Relaxed structures: SrPdCdGa2

Films of SrPdCdGa2 with (100) faces were cut to different thicknesses. Each has the bulk's composition, and bare surfaces. Indices refer to the conventional cell of the ordered crystal (P4/nmm). The in-plane lattice was held at the bulk's, and all atoms relaxed.

The (100) surface of SrPdCdGa2 (P4/nmm), 4.4 Å film, relaxed in PBEsol (GPAW):
10
Lattice="4.4049 0 0 0 10.9034 0 0 0 15.2021" pbc="T T F"
Ga 0 6.227 6.027
Sr 2.202 3.293 6.179
Ga 2.202 8.804 6.93
Cd 0 10.408 6.858
Pd 2.202 6.327 7.176
Pd 0 4.577 8.026
Cd 2.202 0.496 8.344
Ga 0 2.1 8.272
Sr 0 7.61 9.024
Ga 2.202 4.676 9.175

The (100) surface of SrPdCdGa2 (P4/nmm), 6.6 Å film, relaxed in PBEsol (GPAW):
15
Lattice="4.4049 0 0 0 10.9034 0 0 0 17.4043" pbc="T T F"
Ga 0 5.538 6.517
Pd 2.202 6.682 6.533
Ga 2.202 9.146 6.485
Sr 2.202 2.957 6.622
Cd 0 10.774 6.636
Cd 2.202 0.036 8.702
Ga 0 1.713 8.702
Pd 0 4.187 8.702
Ga 2.202 5.492 8.702
Sr 0 8.007 8.702
Sr 2.202 2.957 10.783
Cd 0 10.774 10.768
Ga 0 5.538 10.887
Pd 2.202 6.682 10.871
Ga 2.202 9.146 10.919

The (100) surface of SrPdCdGa2 (P4/nmm), 8.8 Å film, relaxed in PBEsol (GPAW):
20
Lattice="4.4049 0 0 0 10.9034 0 0 0 19.6064" pbc="T T F"
Ga 0 5.69 6.027
Sr 2.202 2.953 6.505
Ga 2.202 8.886 6.585
Pd 2.202 6.417 6.741
Cd 0 10.652 6.693
Pd 0 4.384 8.298
Ga 0 1.814 8.539
Cd 2.202 0.011 8.78
Sr 0 7.996 8.837
Ga 2.202 5.51 8.969
Ga 0 5.393 10.637
Sr 2.202 2.907 10.769
Cd 0 10.893 10.827
Ga 2.202 9.09 11.067
Pd 2.202 6.52 11.308
Cd 2.202 0.252 12.914
Pd 0 4.486 12.866
Ga 0 2.018 13.022
Sr 0 7.951 13.102
Ga 2.202 5.213 13.58
